Computed properties of MgAu7Al2 (I4/mmm)

The starting structure is a calculated one from the Alexandria database (agm005871301).

Our DFT code relaxed the cell in r2SCAN, with our DFT code's soft PAW datasets, plane waves to 500 eV, Gaussian smearing of 0.1 eV. A copy was also relaxed with PBEsol (our DFT code) and the machine-learned potential PET-MAD-S 1.6.

Computing times, on virtual CPUs of a shared AMD EPYC server
Method | k-points | One run
r2SCAN (our DFT code) | 7×7×7 | 97 s on 1 CPU
r2SCAN (VASP) | 7×7×7 | not given
PBEsol (our DFT code) | 7×7×7 | 68 s on 1 CPU
r2SCAN+SOC (our DFT code) | 7×7×7 | 70 s on 4 CPUs
HSE06 (our DFT code) | 7×7×7 | 50 s on 12 CPUs
HSEsol (our DFT code) | 7×7×7 | 40 s on 12 CPUs
PET-MAD-S 1.6 | n/a | under 1 s on 1 CPU
One run is the wall time to compute the 10-atom cell from scratch, at fixed geometry with those k-points, plus any analysis of its bands, orbitals and charges, which differs between methods.

The density of states is a broadened average over interpolated bands, and can be 20% or more from the value at the Fermi level itself.

data_MgAu7Al2
_symmetry_space_group_name_H-M 'I4/mmm'
_symmetry_Int_Tables_number 139
_cell_length_a 4.286
_cell_length_b 4.286
_cell_length_c 19.553
_cell_angle_alpha 90
_cell_angle_beta 90
_cell_angle_gamma 90
loop_
_atom_site_label
_atom_site_fract_x
_atom_site_fract_y
_atom_site_fract_z
Mg1 0 0 0
Al1 0 0 0.3266
Au1 0 0 0.5
Au2 0 0.5 0.25
Au3 0 0.5 0.0992

Formation energy (eV/atom): r2SCAN gives −0.353, PBEsol gives −0.348, PET-MAD-S 1.6 gives −0.340
Volume per atom (Å³): r2SCAN gives 17.96, PBEsol gives 17.63, PET-MAD-S 1.6 gives 18.19
Bulk modulus (GPa): PBEsol gives 126, PET-MAD-S 1.6 gives 103
Density of states at E_F (states/eV per atom): r2SCAN gives 0.28, PBEsol gives 0.29
Highest phonon at Γ (cm⁻¹): PBEsol gives 300, PET-MAD-S 1.6 gives 294

It has no band gap in r2SCAN. It has none in HSE06 or HSEsol either. The force field EAM has no result, as it relaxes the parent to another structure.

At 0 K, PBEsol finds no imaginary vibration at the zone centre.